Ti2TaPd3Ge3 (Amm2)

This crystal was modelled from Ti2MoPd3Ge3 (Amm2; itself made from TiPdGe by substitution) by replacing Mo by Ta.

How was it computed?
r2SCAN: meta-GGA DFT, gave the structure
HSE06: hybrid DFT, relaxed for itself
PBEsol: plane-wave DFT, relaxed for itself
PET-OMAD-S: machine-learned potential, relaxed for itself

Computing times, on virtual CPUs of a shared AMD EPYC server
Method | k-points | One run
r2SCAN | 9×6×6 | 2.3 min on 1 CPU
PBEsol | 9×6×6 | 77 s on 1 CPU
r2SCAN+SOC | 9×6×6 | 3.6 min on 16 CPUs
HSE03 | 9×6×6 | 90 s on 8 CPUs
HSE06 | 9×6×6 | 83 s on 8 CPUs
PET-OMAD-S | n/a | under 1 s on 1 CPU
One run is the wall time to compute the 9-atom cell from scratch, at fixed geometry with those k-points, plus any analysis of its bands, orbitals and charges, which differs between methods.

HSE06 tends to make a metal's bands too wide and its moments too large, so a GGA is often nearer to measurement. The density of states is a broadened average over interpolated bands, and can be 20% or more from the value at the Fermi level itself.

What does the calculation predict?
Property | r2SCAN | HSE06 | PBEsol | PET-OMAD-S
Formation energy (eV/atom) | −0.601 | −0.700 | −0.650 | −0.658
Volume per atom (Å³) | 15.60 | 15.50 | 15.32 | 15.31
Bulk modulus (GPa) | n/a | n/a | 182 | 168
Density of states at E_F (states/eV per atom) | 0.46 | 0.33 | 0.50 | n/a
Shear modulus (GPa) | n/a | n/a | 81 | 62
Debye temperature from elasticity (K) | n/a | n/a | 386 | 339
Highest phonon at Γ (cm⁻¹) | n/a | n/a | 276 | 267

It has no band gap in r2SCAN. It has none in HSE03 or HSE06 either.

What is known of its stability?
At 0 K, r2SCAN finds no imaginary vibration in a supercell of 144 atoms, though PET-OMAD-S finds it unstable, with imaginary vibration in a supercell of 72 atoms (down to 55i cm⁻¹).

Where are the atoms?
The crystal is orthorhombic (Amm2). Its primitive cell in POSCAR format:
Ti2TaPd3Ge3
1.0
3.7618 0 0
0 5.6667 3.2929
0 -5.6667 3.2929
Ti Ge Ta Pd
2 3 1 3
Direct
0 0.4148 0.0028
0 0.0028 0.4148
0.5 0.335 0.6667
0 0.9965 0.9965
0.5 0.6667 0.335
0 0.586 0.586
0.5 0.0037 0.7406
0.5 0.254 0.254
0.5 0.7406 0.0037